Relaxed structures: Ca2MgS3

In Ca2MgS3, every S atom was replaced by Se or Te. Each began in the structure of Ca2MgS3, and the atoms and the lattice relaxed within its symmetry.

Ca2MgS3 (P-3m1), relaxed in vdW-DF3-opt2 (Quantum ESPRESSO):
{"group": "P-3m1", "cell": {"a": 3.894, "c": 9.531}, "sites": [["Ca", "2d", "1/3", "2/3", 0.3254], ["Mg", "1a", 0, 0, 0], ["S", "1b", 0, 0, 0.5], ["S", "2d", "1/3", "2/3", 0.8502]]}

Ca2MgS3 (P-3m1), relaxed in SCAN (GPAW):
{"group": "P-3m1", "cell": {"a": 3.91, "c": 9.587}, "sites": [["Ca", "2d", "1/3", "2/3", 0.3251], ["Mg", "1a", 0, 0, 0], ["S", "1b", 0, 0, 0.5], ["S", "2d", "1/3", "2/3", 0.851]]}

Ca2MgS3 (P-3m1), relaxed in LDA (CP2K):
{"group": "P-3m1", "cell": {"a": 3.861, "c": 9.447}, "sites": [["Ca", "2d", "1/3", "2/3", 0.326], ["Mg", "1a", 0, 0, 0], ["S", "1b", 0, 0, 0.5], ["S", "2d", "1/3", "2/3", 0.849]]}

Ca2MgSe3 (P-3m1), relaxed in vdW-DF3-opt2 (Quantum ESPRESSO):
{"group": "P-3m1", "cell": {"a": 4.072, "c": 9.971}, "sites": [["Ca", "2d", "1/3", "2/3", 0.3263], ["Mg", "1a", 0, 0, 0], ["Se", "1b", 0, 0, 0.5], ["Se", "2d", "1/3", "2/3", 0.8493]]}

Ca2MgSe3 (P-3m1), relaxed in SCAN (GPAW):
{"group": "P-3m1", "cell": {"a": 4.087, "c": 10.016}, "sites": [["Ca", "2d", "1/3", "2/3", 0.3259], ["Mg", "1a", 0, 0, 0], ["Se", "1b", 0, 0, 0.5], ["Se", "2d", "1/3", "2/3", 0.8501]]}

Ca2MgSe3 (P-3m1), relaxed in LDA (CP2K):
{"group": "P-3m1", "cell": {"a": 4.032, "c": 9.863}, "sites": [["Ca", "2d", "1/3", "2/3", 0.3271], ["Mg", "1a", 0, 0, 0], ["Se", "1b", 0, 0, 0.5], ["Se", "2d", "1/3", "2/3", 0.8476]]}

Ca2MgTe3 (P-3m1), relaxed in vdW-DF3-opt2 (Quantum ESPRESSO):
{"group": "P-3m1", "cell": {"a": 4.379, "c": 10.763}, "sites": [["Ca", "2d", "1/3", "2/3", 0.3274], ["Mg", "1a", 0, 0, 0], ["Te", "1b", 0, 0, 0.5], ["Te", "2d", "1/3", "2/3", 0.8484]]}

Ca2MgTe3 (P-3m1), relaxed in SCAN (GPAW):
{"group": "P-3m1", "cell": {"a": 4.404, "c": 10.826}, "sites": [["Ca", "2d", "1/3", "2/3", 0.3269], ["Mg", "1a", 0, 0, 0], ["Te", "1b", 0, 0, 0.5], ["Te", "2d", "1/3", "2/3", 0.8493]]}

Ca2MgTe3 (P-3m1), relaxed in LDA (CP2K):
{"group": "P-3m1", "cell": {"a": 4.333, "c": 10.631}, "sites": [["Ca", "2d", "1/3", "2/3", 0.3287], ["Mg", "1a", 0, 0, 0], ["Te", "1b", 0, 0, 0.5], ["Te", "2d", "1/3", "2/3", 0.8459]]}

Ca2MgSe3 (P-3m1), held on the lattice of Ca2MgS3, relaxed in vdW-DF3-opt2 (Quantum ESPRESSO):
{"group": "P-3m1", "cell": {"a": 3.894, "c": 9.531}, "sites": [["Ca", "2d", "1/3", "2/3", 0.3257], ["Mg", "1a", 0, 0, 0], ["Se", "1b", 0, 0, 0.5], ["Se", "2d", "1/3", "2/3", 0.85]]}

Ca2MgSe3 (P-3m1), held on the lattice of Ca2MgS3, relaxed in SCAN (GPAW):
{"group": "P-3m1", "cell": {"a": 3.91, "c": 9.587}, "sites": [["Ca", "2d", "1/3", "2/3", 0.3253], ["Mg", "1a", 0, 0, 0], ["Se", "1b", 0, 0, 0.5], ["Se", "2d", "1/3", "2/3", 0.8508]]}

Ca2MgSe3 (P-3m1), held on the lattice of Ca2MgS3, relaxed in LDA (CP2K):
{"group": "P-3m1", "cell": {"a": 3.862, "c": 9.448}, "sites": [["Ca", "2d", "1/3", "2/3", 0.3267], ["Mg", "1a", 0, 0, 0], ["Se", "1b", 0, 0, 0.5], ["Se", "2d", "1/3", "2/3", 0.8483]]}
